Crystal record: MgIrAgIn (P-42m)

This crystal was modelled from MgIrAgIn (F-43m) by rearranging the Ag and Ir atoms into a pattern of space group P-42m.

r2SCAN: meta-GGA DFT (VASP), gave the structure
PBEsol: plane-wave DFT (VASP), relaxed for itself
MACE-MPA-0: machine-learned potential, relaxed for itself

Computing times, on virtual CPUs of a shared Intel Xeon server
Method | k-points | One run
r2SCAN (VASP) | 5×5×5 | not given
r2SCAN (GPAW) | 5×5×5 | 21 min on 8 CPUs
PBEsol (VASP) | 5×5×5 | not given
MS-PBEl (VASP) | 5×5×5 | not given
MACE-MPA-0 | n/a | under 1 s on 1 CPU
One run is the wall time to compute the 16-atom cell from scratch, at fixed geometry with those k-points, plus any analysis of its bands, orbitals and charges, which differs between methods.

The density of states is a broadened average over interpolated bands, and can be 20% or more from the value at the Fermi level itself.

{"space_group": "P-42m (No. 111)", "abc_angstrom": [6.242, 6.242, 7.006], "angles": [90, 90, 90], "sites": [["Mg", "4n", 0.2492, 0.7508, 0.2353], ["Ag", "1a", 0, 0, 0], ["Ag", "2f", 0, 0.5, 0.5], ["Ir", "1d", 0.5, 0.5, 0], ["In", "4n", 0.2499, 0.2499, 0.2401], ["Ag", "1b", 0.5, 0.5, 0.5], ["Ir", "2e", 0, 0.5, 0], ["Ir", "1c", 0, 0, 0.5]]}

Property | r2SCAN | PBEsol | MACE-MPA-0
Formation energy (eV/atom) | −0.246 | −0.203 | −0.196
Volume per atom (Å³) | 17.06 | 16.78 | 17.42
Bulk modulus (GPa) | n/a | n/a | 110
Density of states within 0.4 eV of E_F (states/eV per atom) | 0.33 | 0.35 | n/a

It has no band gap in r2SCAN.

At 0 K, MACE-MPA-0 finds no imaginary vibration at the zone centre. In r2SCAN another ordering, of space group P-43m, lies 4 meV/atom lower.